Relaxed structures: Ni3Sn2

Biaxial strain was applied to Ni3Sn2 in the (001) plane. Positive strain is tensile. The atoms and the rest of the lattice relaxed, so that the only stress is the imposed one.

Ni3Sn2 (Pnma), -2% biaxial strain in the (001) plane, relaxed in PBEsol:
{"group": "Pnma", "cell": {"a": 6.919, "b": 5.044, "c": 8.211}, "sites": [["Ni", "4c", 0.0891, 0.25, 0.6274], ["Ni", "8d", 0.2343, 0.5029, 0.3758], ["Sn", "4c", 0.0595, 0.75, 0.096], ["Sn", "4c", 0.1009, 0.75, 0.6413]]}

Ni3Sn2 (Pnma), -1% biaxial strain in the (001) plane, relaxed in PBEsol:
{"group": "Pnma", "cell": {"a": 6.989, "b": 5.096, "c": 8.139}, "sites": [["Ni", "4c", 0.0906, 0.25, 0.6271], ["Ni", "8d", 0.2341, 0.5038, 0.3756], ["Sn", "4c", 0.0595, 0.75, 0.0955], ["Sn", "4c", 0.099, 0.75, 0.6418]]}

Ni3Sn2 (Pnma), +1% biaxial strain in the (001) plane, relaxed in PBEsol:
{"group": "Pnma", "cell": {"a": 7.131, "b": 5.199, "c": 8.0}, "sites": [["Ni", "4c", 0.0936, 0.25, 0.6269], ["Ni", "8d", 0.2338, 0.5053, 0.375], ["Sn", "4c", 0.0598, 0.75, 0.0945], ["Sn", "4c", 0.0959, 0.75, 0.6421]]}

Ni3Sn2 (Pnma), +2% biaxial strain in the (001) plane, relaxed in PBEsol:
{"group": "Pnma", "cell": {"a": 7.201, "b": 5.25, "c": 7.932}, "sites": [["Ni", "4c", 0.095, 0.25, 0.6266], ["Ni", "8d", 0.2339, 0.5061, 0.3747], ["Sn", "4c", 0.0601, 0.75, 0.0941], ["Sn", "4c", 0.0946, 0.75, 0.6424]]}

Ni3Sn2 (Pnma), +2% biaxial strain in the (001) plane, other dimensions held, relaxed in PBEsol:
{"group": "Pnma", "cell": {"a": 7.201, "b": 5.25, "c": 8.069}, "sites": [["Ni", "4c", 0.0938, 0.25, 0.6271], ["Ni", "8d", 0.2349, 0.5052, 0.3754], ["Sn", "4c", 0.0605, 0.75, 0.0956], ["Sn", "4c", 0.0953, 0.75, 0.6412]]}
